Relaxed structures: MoCo2Al

In MoCo2Al, every Co atom was replaced by Ti or Ru. Each began in the structure of MoCo2Al, and the atoms and the lattice relaxed within its symmetry.

MoTi2Al (Fm-3m), relaxed in LDA:
{"group": "Fm-3m", "cell": {"a": 6.231}, "sites": [["Al", "4b", 0, 0, 0.5], ["Mo", "4a", 0, 0, 0], ["Ti", "8c", 0.25, 0.25, 0.25]]}

MoRu2Al (Fm-3m), relaxed in LDA:
{"group": "Fm-3m", "cell": {"a": 6.016}, "sites": [["Al", "4b", 0, 0, 0.5], ["Mo", "4a", 0, 0, 0], ["Ru", "8c", 0.25, 0.25, 0.25]]}

MoRu2Al (Fm-3m), held on the lattice of MoCo2Al, relaxed in LDA:
{"group": "Fm-3m", "cell": {"a": 5.758}, "sites": [["Al", "4b", 0, 0, 0.5], ["Mo", "4a", 0, 0, 0], ["Ru", "8c", 0.25, 0.25, 0.25]]}
